Relaxed structures: KRhS2

In KRhS2, every S atom was replaced by O, Se or Te. Each began in the structure of KRhS2, and the atoms and the lattice relaxed within its symmetry.

KRhS2 (P-3m1), relaxed in HSE06 (our DFT code):
{"group": "P-3m1", "cell": {"a": 3.641, "c": 6.993}, "sites": [["K", "1a", 0, 0, 0], ["Rh", "1b", 0, 0, 0.5], ["S", "2d", "1/3", "2/3", 0.3343]]}

KRhS2 (P-3m1), relaxed in AM05 (Quantum ESPRESSO):
{"group": "P-3m1", "cell": {"a": 3.65, "c": 6.888}, "sites": [["K", "1a", 0, 0, 0], ["Rh", "1b", 0, 0, 0.5], ["S", "2d", "1/3", "2/3", 0.3372]]}

KRhS2 (P-3m1), relaxed in OFR2 (VASP):
{"group": "P-3m1", "cell": {"a": 3.644, "c": 6.9}, "sites": [["K", "1a", 0, 0, 0], ["Rh", "1b", 0, 0, 0.5], ["S", "2d", "1/3", "2/3", 0.3324]]}

KRhS2 (P-3m1), relaxed in revM06 (VASP):
{"group": "P-3m1", "cell": {"a": 3.63, "c": 7.068}, "sites": [["K", "1a", 0, 0, 0], ["Rh", "1b", 0, 0, 0.5], ["S", "2d", "1/3", "2/3", 0.3306]]}

KRhS2 (P-3m1), relaxed in rev-vdW-DF2 (CP2K):
{"group": "P-3m1", "cell": {"a": 3.671, "c": 6.938}, "sites": [["K", "1a", 0, 0, 0], ["Rh", "1b", 0, 0, 0.5], ["S", "2d", "1/3", "2/3", 0.3313]]}

KRhO2 (P-3m1), relaxed in PBEsol (our DFT code):
{"group": "P-3m1", "cell": {"a": 3.147, "c": 5.912}, "sites": [["K", "1a", 0, 0, 0], ["O", "2d", "1/3", "2/3", 0.332], ["Rh", "1b", 0, 0, 0.5]]}

KRhO2 (P-3m1), relaxed in r2SCAN (our DFT code):
{"group": "P-3m1", "cell": {"a": 3.15, "c": 5.985}, "sites": [["K", "1a", 0, 0, 0], ["O", "2d", "1/3", "2/3", 0.3299], ["Rh", "1b", 0, 0, 0.5]]}

KRhO2 (P-3m1), relaxed in r2SCAN+D3(BJ)-ATM (our DFT code):
{"group": "P-3m1", "cell": {"a": 3.141, "c": 5.968}, "sites": [["K", "1a", 0, 0, 0], ["O", "2d", "1/3", "2/3", 0.3291], ["Rh", "1b", 0, 0, 0.5]]}

KRhO2 (P-3m1), relaxed in OFR2 (VASP):
{"group": "P-3m1", "cell": {"a": 3.149, "c": 5.939}, "sites": [["K", "1a", 0, 0, 0], ["O", "2d", "1/3", "2/3", 0.3305], ["Rh", "1b", 0, 0, 0.5]]}

KRhSe2 (P-3m1), relaxed in r2SCAN+D3(BJ)-ATM (our DFT code):
{"group": "P-3m1", "cell": {"a": 3.816, "c": 7.218}, "sites": [["K", "1a", 0, 0, 0], ["Rh", "1b", 0, 0, 0.5], ["Se", "2d", "1/3", "2/3", 0.3293]]}

KRhSe2 (P-3m1), relaxed in OFR2 (VASP):
{"group": "P-3m1", "cell": {"a": 3.815, "c": 7.164}, "sites": [["K", "1a", 0, 0, 0], ["Rh", "1b", 0, 0, 0.5], ["Se", "2d", "1/3", "2/3", 0.3302]]}

KRhTe2 (P-3m1), relaxed in HSE06 (our DFT code):
{"group": "P-3m1", "cell": {"a": 4.077, "c": 7.79}, "sites": [["K", "1a", 0, 0, 0], ["Rh", "1b", 0, 0, 0.5], ["Te", "2d", "1/3", "2/3", 0.3347]]}

KRhTe2 (P-3m1), relaxed in AM05 (Quantum ESPRESSO):
{"group": "P-3m1", "cell": {"a": 4.106, "c": 7.674}, "sites": [["K", "1a", 0, 0, 0], ["Rh", "1b", 0, 0, 0.5], ["Te", "2d", "1/3", "2/3", 0.3361]]}

KRhTe2 (P-3m1), relaxed in r2SCAN+D3(BJ)-ATM (our DFT code):
{"group": "P-3m1", "cell": {"a": 4.081, "c": 7.702}, "sites": [["K", "1a", 0, 0, 0], ["Rh", "1b", 0, 0, 0.5], ["Te", "2d", "1/3", "2/3", 0.3309]]}

KRhTe2 (P-3m1), relaxed in OFR2 (VASP):
{"group": "P-3m1", "cell": {"a": 4.071, "c": 7.654}, "sites": [["K", "1a", 0, 0, 0], ["Rh", "1b", 0, 0, 0.5], ["Te", "2d", "1/3", "2/3", 0.3317]]}

KRhTe2 (P-3m1), relaxed in rev-vdW-DF2 (CP2K):
{"group": "P-3m1", "cell": {"a": 4.149, "c": 7.741}, "sites": [["K", "1a", 0, 0, 0], ["Rh", "1b", 0, 0, 0.5], ["Te", "2d", "1/3", "2/3", 0.3287]]}

KRhSe2 (P-3m1), held on the lattice of KRhS2, relaxed in HSE06 (our DFT code):
{"group": "P-3m1", "cell": {"a": 3.641, "c": 6.993}, "sites": [["K", "1a", 0, 0, 0], ["Rh", "1b", 0, 0, 0.5], ["Se", "2d", "1/3", "2/3", 0.3203]]}

KRhSe2 (P-3m1), held on the lattice of KRhS2, relaxed in PBEsol (our DFT code):
{"group": "P-3m1", "cell": {"a": 3.642, "c": 6.868}, "sites": [["K", "1a", 0, 0, 0], ["Rh", "1b", 0, 0, 0.5], ["Se", "2d", "1/3", "2/3", 0.3198]]}

KRhSe2 (P-3m1), held on the lattice of KRhS2, relaxed in r2SCAN (our DFT code):
{"group": "P-3m1", "cell": {"a": 3.656, "c": 6.987}, "sites": [["K", "1a", 0, 0, 0], ["Rh", "1b", 0, 0, 0.5], ["Se", "2d", "1/3", "2/3", 0.3187]]}

KRhSe2 (P-3m1), held on the lattice of KRhS2, relaxed in r2SCAN+D3(BJ)-ATM (our DFT code):
{"group": "P-3m1", "cell": {"a": 3.642, "c": 6.952}, "sites": [["K", "1a", 0, 0, 0], ["Rh", "1b", 0, 0, 0.5], ["Se", "2d", "1/3", "2/3", 0.3176]]}

KRhSe2 (P-3m1), held on the lattice of KRhS2, relaxed in OFR2 (VASP):
{"group": "P-3m1", "cell": {"a": 3.644, "c": 6.9}, "sites": [["K", "1a", 0, 0, 0], ["Rh", "1b", 0, 0, 0.5], ["Se", "2d", "1/3", "2/3", 0.318]]}
